Relaxed structures: BeZn3S2Se2

In BeZn3S2Se2, every Be atom was replaced by Mg or Cd. Each began in the structure of BeZn3S2Se2, and the atoms and the lattice relaxed within its symmetry.

MgZn3S2Se2 (Cmm2), relaxed in r2SCAN:
{"group": "Cmm2", "cell": {"a": 7.895, "b": 7.939, "c": 5.593}, "sites": [["Mg", "2a", 0, 0, 0.9829], ["S", "4e", 0, 0.2576, 0.7448], ["Se", "4d", 0.2454, 0.5, 0.2571], ["Zn", "2b", 0, 0.5, 0.9891], ["Zn", "4c", 0.25, 0.25, 0.5121]]}

CdZn3S2Se2 (Cmm2), relaxed in r2SCAN:
{"group": "Cmm2", "cell": {"a": 7.962, "b": 8.011, "c": 5.644}, "sites": [["Cd", "2a", 0, 0, 0.9864], ["S", "4e", 0, 0.2629, 0.7387], ["Se", "4d", 0.2388, 0.5, 0.2627], ["Zn", "2b", 0, 0.5, 0.9864], ["Zn", "4c", 0.25, 0.25, 0.5122]]}
